Relaxed structures: Hg3Zn2S5

In Hg3Zn2S5, every Zn atom was replaced by Be or Cd. Each began in the structure of Hg3Zn2S5, and the atoms and the lattice relaxed within its symmetry.

Hg3Be2S5 (R3m), relaxed in HSE06 (VASP):
{"group": "R3m", "cell": {"a": 3.844, "c": 49.173}, "sites": [["Be", "3a", 0, 0, 0.6052], ["Be", "3a", 0, 0, 0.9932], ["Hg", "3a", 0, 0, 0.2061], ["Hg", "3a", 0, 0, 0.3896], ["Hg", "3a", 0, 0, 0.7979], ["S", "3a", 0, 0, 0.156], ["S", "3a", 0, 0, 0.3391], ["S", "3a", 0, 0, 0.5637], ["S", "3a", 0, 0, 0.7478], ["S", "3a", 0, 0, 0.9513]]}

Hg3Be2S5 (R3m), relaxed in PBEsol (VASP):
{"group": "R3m", "cell": {"a": 3.812, "c": 49.042}, "sites": [["Be", "3a", 0, 0, 0.0066], ["Be", "3a", 0, 0, 0.3945], ["Hg", "3a", 0, 0, 0.2023], ["Hg", "3a", 0, 0, 0.6107], ["Hg", "3a", 0, 0, 0.7941], ["S", "3a", 0, 0, 0.0487], ["S", "3a", 0, 0, 0.2522], ["S", "3a", 0, 0, 0.4361], ["S", "3a", 0, 0, 0.661], ["S", "3a", 0, 0, 0.8439]]}

Hg3Cd2S5 (R3m), relaxed in HSE06 (VASP):
{"group": "R3m", "cell": {"a": 4.183, "c": 51.215}, "sites": [["Cd", "3a", 0, 0, 0.0001], ["Cd", "3a", 0, 0, 0.3997], ["Hg", "3a", 0, 0, 0.2], ["Hg", "3a", 0, 0, 0.6004], ["Hg", "3a", 0, 0, 0.7997], ["S", "3a", 0, 0, 0.05], ["S", "3a", 0, 0, 0.2502], ["S", "3a", 0, 0, 0.4496], ["S", "3a", 0, 0, 0.6505], ["S", "3a", 0, 0, 0.8499]]}

Hg3Cd2S5 (R3m), relaxed in PBEsol (VASP):
{"group": "R3m", "cell": {"a": 4.151, "c": 50.748}, "sites": [["Cd", "3a", 0, 0, 0.6004], ["Cd", "3a", 0, 0, 0.9998], ["Hg", "3a", 0, 0, 0.2004], ["Hg", "3a", 0, 0, 0.3995], ["Hg", "3a", 0, 0, 0.8], ["S", "3a", 0, 0, 0.1503], ["S", "3a", 0, 0, 0.3492], ["S", "3a", 0, 0, 0.5506], ["S", "3a", 0, 0, 0.7498], ["S", "3a", 0, 0, 0.9499]]}

Hg3Cd2S5 (R3m), relaxed in r2SCAN (VASP):
{"group": "R3m", "cell": {"a": 4.185, "c": 51.185}, "sites": [["Cd", "3a", 0, 0, 0.6005], ["Cd", "3a", 0, 0, 0.9998], ["Hg", "3a", 0, 0, 0.2004], ["Hg", "3a", 0, 0, 0.3995], ["Hg", "3a", 0, 0, 0.8], ["S", "3a", 0, 0, 0.1502], ["S", "3a", 0, 0, 0.3492], ["S", "3a", 0, 0, 0.5506], ["S", "3a", 0, 0, 0.7498], ["S", "3a", 0, 0, 0.95]]}

Hg3Cd2S5 (R3m), held on the lattice of Hg3Zn2S5, relaxed in HSE06 (VASP):
{"group": "R3m", "cell": {"a": 4.035, "c": 50.043}, "sites": [["Cd", "3a", 0, 0, 0.6002], ["Cd", "3a", 0, 0, 0.9997], ["Hg", "3a", 0, 0, 0.2001], ["Hg", "3a", 0, 0, 0.3992], ["Hg", "3a", 0, 0, 0.7997], ["S", "3a", 0, 0, 0.1505], ["S", "3a", 0, 0, 0.3496], ["S", "3a", 0, 0, 0.5508], ["S", "3a", 0, 0, 0.7501], ["S", "3a", 0, 0, 0.9502]]}

Hg3Cd2S5 (R3m), held on the lattice of Hg3Zn2S5, relaxed in PBEsol (VASP):
{"group": "R3m", "cell": {"a": 3.993, "c": 49.72}, "sites": [["Cd", "3a", 0, 0, 0.0005], ["Cd", "3a", 0, 0, 0.3997], ["Hg", "3a", 0, 0, 0.2004], ["Hg", "3a", 0, 0, 0.6011], ["Hg", "3a", 0, 0, 0.7999], ["S", "3a", 0, 0, 0.0497], ["S", "3a", 0, 0, 0.2499], ["S", "3a", 0, 0, 0.4489], ["S", "3a", 0, 0, 0.6505], ["S", "3a", 0, 0, 0.8493]]}

Hg3Cd2S5 (R3m), held on the lattice of Hg3Zn2S5, relaxed in r2SCAN (VASP):
{"group": "R3m", "cell": {"a": 4.015, "c": 50.194}, "sites": [["Cd", "3a", 0, 0, 0.0005], ["Cd", "3a", 0, 0, 0.3998], ["Hg", "3a", 0, 0, 0.2005], ["Hg", "3a", 0, 0, 0.6011], ["Hg", "3a", 0, 0, 0.8001], ["S", "3a", 0, 0, 0.0496], ["S", "3a", 0, 0, 0.2498], ["S", "3a", 0, 0, 0.4488], ["S", "3a", 0, 0, 0.6504], ["S", "3a", 0, 0, 0.8493]]}
